Relaxed structures: Hf4CN

Films of Hf4CN with (100) faces were cut to different thicknesses. Each has the bulk's composition, and bare surfaces. Indices refer to the conventional cell of the ordered crystal (Cmmm). On the tetragonal axes of the simpler crystal in which C and N aren't told apart, (100) is of the type {110}. The in-plane lattice was held at the bulk's, and all atoms relaxed.

The (100) surface of Hf4CN (Cmmm), 3.8 Å film, relaxed in PBE (VASP):
6
Lattice="3.3051 0 0 0 7.6138 0 0 0 16.0884" pbc="T T F"
Hf 0 0 6.636
N 1.653 0 8.044
Hf 1.653 2.298 8.044
C 0 3.807 8.044
Hf 1.653 5.316 8.044
Hf 0 0 9.452

The (100) surface of Hf4CN (Cmmm), 7.6 Å film, relaxed in PBE (VASP):
12
Lattice="3.3051 0 0 0 7.6138 0 0 0 19.8869" pbc="T T F"
Hf 0 0 6.683
Hf 1.653 2.266 8.009
C 0 3.807 7.962
Hf 1.653 5.348 8.009
N 1.653 0 8.126
Hf 0 0 9.626
Hf 0 3.807 10.261
N 1.653 3.807 11.761
C 0 0 11.925
Hf 1.653 1.541 11.878
Hf 1.653 6.072 11.878
Hf 0 3.807 13.204

The (100) surface of Hf4CN (Cmmm), 11.4 Å film, relaxed in PBE (VASP):
18
Lattice="3.3051 0 0 0 7.6138 0 0 0 23.6854" pbc="T T F"
Hf 0 0 6.67
Hf 1.653 2.272 8.019
C 0 3.807 7.997
Hf 1.653 5.342 8.019
N 1.653 0 8.095
Hf 0 0 9.604
Hf 0 3.807 10.294
C 0 0 11.843
Hf 1.653 1.564 11.843
N 1.653 3.807 11.843
Hf 1.653 6.05 11.843
Hf 0 3.807 13.392
Hf 0 0 14.082
N 1.653 0 15.591
Hf 1.653 2.272 15.666
C 0 3.807 15.689
Hf 1.653 5.342 15.666
Hf 0 0 17.015

The (100) surface of Hf4CN (Cmmm), 15.2 Å film, relaxed in PBE (VASP):
24
Lattice="3.3051 0 0 0 7.6138 0 0 0 27.4839" pbc="T T F"
Hf 0 0 6.674
Hf 1.653 2.272 8.016
C 0 3.807 7.993
Hf 1.653 5.342 8.016
N 1.653 0 8.098
Hf 0 0 9.607
Hf 0 3.807 10.287
Hf 1.653 1.558 11.849
N 1.653 3.807 11.829
Hf 1.653 6.056 11.849
C 0 0 11.853
Hf 0 3.807 13.384
Hf 0 0 14.1
Hf 1.653 2.249 15.635
C 0 3.807 15.631
Hf 1.653 5.365 15.635
N 1.653 0 15.655
Hf 0 0 17.197
Hf 0 3.807 17.877
N 1.653 3.807 19.386
C 0 0 19.491
Hf 1.653 1.535 19.468
Hf 1.653 6.078 19.468
Hf 0 3.807 20.81
